Relaxed structures: GaAl5SbAs5

Shear strain was applied to GaAl5SbAs5 between [100] and [010]. The strain is the decrease of the right angle between them, in hundredths of a radian. Indices refer to the conventional cell of the ordered crystal (Pmm2). On the tetragonal axes of the simpler crystal in which Al and Ga aren't told apart, [010] is of the type <100> and [100] is of the type <100>. Only the atoms relaxed in the strained cells.

GaAl5SbAs5 (Pmm2), relaxed in rMS-RPBEl (VASP):
{"group": "Pmm2", "cell": {"a": 4.107, "b": 4.109, "c": 17.378}, "sites": [["Al", "1a", 0, 0, 0.34], ["Al", "1a", 0, 0, 0.6648], ["Al", "1d", 0.5, 0.5, 0.1772], ["Al", "1d", 0.5, 0.5, 0.5024], ["Al", "1d", 0.5, 0.5, 0.827], ["As", "1b", 0, 0.5, 0.2587], ["As", "1b", 0, 0.5, 0.5836], ["As", "1b", 0, 0.5, 0.9078], ["As", "1c", 0.5, 0, 0.4212], ["As", "1c", 0.5, 0, 0.7459], ["Ga", "1a", 0, 0, 0.9892], ["Sb", "1c", 0.5, 0, 0.0823]]}

GaAl5SbAs5 (Pmm2), +1.5% shear strain between [100] and [010], relaxed in HSE06 (VASP):
{"group": "P2", "cell": {"a": 4.073, "b": 17.248, "c": 4.073, "beta": 90.86}, "sites": [["Al", "1a", 0, 0.3401, 0], ["Al", "1a", 0, 0.6646, 0], ["Al", "1d", 0.5, 0.1775, 0.5], ["Al", "1d", 0.5, 0.5023, 0.5], ["Al", "1d", 0.5, 0.8268, 0.5], ["As", "1b", 0, 0.2588, 0.5], ["As", "1b", 0, 0.5834, 0.5], ["As", "1b", 0, 0.9076, 0.5], ["As", "1c", 0.5, 0.4212, 0], ["As", "1c", 0.5, 0.7457, 0], ["Ga", "1a", 0, 0.9892, 0], ["Sb", "1c", 0.5, 0.0828, 0]]}

GaAl5SbAs5 (Pmm2), +1.5% shear strain between [100] and [010], relaxed in PBEsol (GPAW):
{"group": "P2", "cell": {"a": 4.079, "b": 17.222, "c": 4.08, "beta": 90.86}, "sites": [["Al", "1a", 0, 0.3399, 0], ["Al", "1a", 0, 0.6647, 0], ["Al", "1d", 0.5, 0.1771, 0.5], ["Al", "1d", 0.5, 0.5023, 0.5], ["Al", "1d", 0.5, 0.827, 0.5], ["As", "1b", 0, 0.2586, 0.5], ["As", "1b", 0, 0.5834, 0.5], ["As", "1b", 0, 0.9078, 0.5], ["As", "1c", 0.5, 0.4211, 0], ["As", "1c", 0.5, 0.7458, 0], ["Ga", "1a", 0, 0.9897, 0], ["Sb", "1c", 0.5, 0.0827, 0]]}

GaAl5SbAs5 (Pmm2), +1.5% shear strain between [100] and [010], relaxed in r2SCAN (VASP):
{"group": "P2", "cell": {"a": 4.075, "b": 17.228, "c": 4.076, "beta": 90.86}, "sites": [["Al", "1a", 0, 0.3402, 0], ["Al", "1a", 0, 0.6646, 0], ["Al", "1d", 0.5, 0.1776, 0.5], ["Al", "1d", 0.5, 0.5024, 0.5], ["Al", "1d", 0.5, 0.8268, 0.5], ["As", "1b", 0, 0.2589, 0.5], ["As", "1b", 0, 0.5835, 0.5], ["As", "1b", 0, 0.9075, 0.5], ["As", "1c", 0.5, 0.4212, 0], ["As", "1c", 0.5, 0.7457, 0], ["Ga", "1a", 0, 0.989, 0], ["Sb", "1c", 0.5, 0.0825, 0]]}

GaAl5SbAs5 (Pmm2), +1.5% shear strain between [100] and [010], relaxed in rMS-RPBEl (VASP):
{"group": "P2", "cell": {"a": 4.108, "b": 17.373, "c": 4.109, "beta": 90.86}, "sites": [["Al", "1a", 0, 0.34, 0], ["Al", "1a", 0, 0.6647, 0], ["Al", "1d", 0.5, 0.1772, 0.5], ["Al", "1d", 0.5, 0.5024, 0.5], ["Al", "1d", 0.5, 0.827, 0.5], ["As", "1b", 0, 0.2587, 0.5], ["As", "1b", 0, 0.5835, 0.5], ["As", "1b", 0, 0.9078, 0.5], ["As", "1c", 0.5, 0.4212, 0], ["As", "1c", 0.5, 0.7459, 0], ["Ga", "1a", 0, 0.9893, 0], ["Sb", "1c", 0.5, 0.0823, 0]]}

GaAl5SbAs5 (Pmm2), +3% shear strain between [100] and [010], relaxed in HSE06 (VASP):
{"group": "P2", "cell": {"a": 4.073, "b": 17.248, "c": 4.073, "beta": 91.72}, "sites": [["Al", "1a", 0, 0.3401, 0], ["Al", "1a", 0, 0.6646, 0], ["Al", "1d", 0.5, 0.1775, 0.5], ["Al", "1d", 0.5, 0.5023, 0.5], ["Al", "1d", 0.5, 0.8268, 0.5], ["As", "1b", 0, 0.2588, 0.5], ["As", "1b", 0, 0.5834, 0.5], ["As", "1b", 0, 0.9076, 0.5], ["As", "1c", 0.5, 0.4212, 0], ["As", "1c", 0.5, 0.7457, 0], ["Ga", "1a", 0, 0.9892, 0], ["Sb", "1c", 0.5, 0.0828, 0]]}

GaAl5SbAs5 (Pmm2), +3% shear strain between [100] and [010], relaxed in PBEsol (GPAW):
{"group": "P2", "cell": {"a": 4.08, "b": 17.222, "c": 4.081, "beta": 91.72}, "sites": [["Al", "1a", 0, 0.3399, 0], ["Al", "1a", 0, 0.6647, 0], ["Al", "1d", 0.5, 0.1771, 0.5], ["Al", "1d", 0.5, 0.5023, 0.5], ["Al", "1d", 0.5, 0.827, 0.5], ["As", "1b", 0, 0.2586, 0.5], ["As", "1b", 0, 0.5834, 0.5], ["As", "1b", 0, 0.9078, 0.5], ["As", "1c", 0.5, 0.421, 0], ["As", "1c", 0.5, 0.7458, 0], ["Ga", "1a", 0, 0.9897, 0], ["Sb", "1c", 0.5, 0.0827, 0]]}

GaAl5SbAs5 (Pmm2), +3% shear strain between [100] and [010], relaxed in r2SCAN (VASP):
{"group": "P2", "cell": {"a": 4.076, "b": 17.228, "c": 4.076, "beta": 91.72}, "sites": [["Al", "1a", 0, 0.3402, 0], ["Al", "1a", 0, 0.6646, 0], ["Al", "1d", 0.5, 0.1776, 0.5], ["Al", "1d", 0.5, 0.5024, 0.5], ["Al", "1d", 0.5, 0.8268, 0.5], ["As", "1b", 0, 0.2589, 0.5], ["As", "1b", 0, 0.5835, 0.5], ["As", "1b", 0, 0.9075, 0.5], ["As", "1c", 0.5, 0.4212, 0], ["As", "1c", 0.5, 0.7457, 0], ["Ga", "1a", 0, 0.989, 0], ["Sb", "1c", 0.5, 0.0825, 0]]}

GaAl5SbAs5 (Pmm2), +3% shear strain between [100] and [010], relaxed in rMS-RPBEl (VASP):
{"group": "P2", "cell": {"a": 4.108, "b": 17.373, "c": 4.11, "beta": 91.72}, "sites": [["Al", "1a", 0, 0.3399, 0], ["Al", "1a", 0, 0.6647, 0], ["Al", "1d", 0.5, 0.1772, 0.5], ["Al", "1d", 0.5, 0.5023, 0.5], ["Al", "1d", 0.5, 0.8271, 0.5], ["As", "1b", 0, 0.2586, 0.5], ["As", "1b", 0, 0.5835, 0.5], ["As", "1b", 0, 0.9079, 0.5], ["As", "1c", 0.5, 0.4211, 0], ["As", "1c", 0.5, 0.7459, 0], ["Ga", "1a", 0, 0.9894, 0], ["Sb", "1c", 0.5, 0.0824, 0]]}

GaAl5SbAs5 (Pmm2), +4.5% shear strain between [100] and [010], relaxed in HSE06 (VASP):
{"group": "P2", "cell": {"a": 4.074, "b": 17.248, "c": 4.074, "beta": 92.58}, "sites": [["Al", "1a", 0, 0.3401, 0], ["Al", "1a", 0, 0.6646, 0], ["Al", "1d", 0.5, 0.1775, 0.5], ["Al", "1d", 0.5, 0.5023, 0.5], ["Al", "1d", 0.5, 0.8268, 0.5], ["As", "1b", 0, 0.2588, 0.5], ["As", "1b", 0, 0.5834, 0.5], ["As", "1b", 0, 0.9076, 0.5], ["As", "1c", 0.5, 0.4212, 0], ["As", "1c", 0.5, 0.7457, 0], ["Ga", "1a", 0, 0.9893, 0], ["Sb", "1c", 0.5, 0.0828, 0]]}

GaAl5SbAs5 (Pmm2), +4.5% shear strain between [100] and [010], relaxed in PBEsol (GPAW):
{"group": "P2", "cell": {"a": 4.08, "b": 17.222, "c": 4.081, "beta": 92.58}, "sites": [["Al", "1a", 0, 0.3399, 0], ["Al", "1a", 0, 0.6647, 0], ["Al", "1d", 0.5, 0.1771, 0.5], ["Al", "1d", 0.5, 0.5023, 0.5], ["Al", "1d", 0.5, 0.827, 0.5], ["As", "1b", 0, 0.2586, 0.5], ["As", "1b", 0, 0.5834, 0.5], ["As", "1b", 0, 0.9078, 0.5], ["As", "1c", 0.5, 0.421, 0], ["As", "1c", 0.5, 0.7458, 0], ["Ga", "1a", 0, 0.9897, 0], ["Sb", "1c", 0.5, 0.0827, 0]]}

GaAl5SbAs5 (Pmm2), +4.5% shear strain between [100] and [010], relaxed in r2SCAN (VASP):
{"group": "P2", "cell": {"a": 4.076, "b": 17.228, "c": 4.077, "beta": 92.58}, "sites": [["Al", "1a", 0, 0.3402, 0], ["Al", "1a", 0, 0.6646, 0], ["Al", "1d", 0.5, 0.1776, 0.5], ["Al", "1d", 0.5, 0.5024, 0.5], ["Al", "1d", 0.5, 0.8268, 0.5], ["As", "1b", 0, 0.2589, 0.5], ["As", "1b", 0, 0.5835, 0.5], ["As", "1b", 0, 0.9075, 0.5], ["As", "1c", 0.5, 0.4212, 0], ["As", "1c", 0.5, 0.7457, 0], ["Ga", "1a", 0, 0.989, 0], ["Sb", "1c", 0.5, 0.0825, 0]]}

GaAl5SbAs5 (Pmm2), +4.5% shear strain between [100] and [010], relaxed in rMS-RPBEl (VASP):
{"group": "P2", "cell": {"a": 4.109, "b": 17.373, "c": 4.11, "beta": 92.58}, "sites": [["Al", "1a", 0, 0.3399, 0], ["Al", "1a", 0, 0.6646, 0], ["Al", "1d", 0.5, 0.1772, 0.5], ["Al", "1d", 0.5, 0.5022, 0.5], ["Al", "1d", 0.5, 0.8271, 0.5], ["As", "1b", 0, 0.2586, 0.5], ["As", "1b", 0, 0.5834, 0.5], ["As", "1b", 0, 0.908, 0.5], ["As", "1c", 0.5, 0.421, 0], ["As", "1c", 0.5, 0.7459, 0], ["Ga", "1a", 0, 0.9897, 0], ["Sb", "1c", 0.5, 0.0825, 0]]}
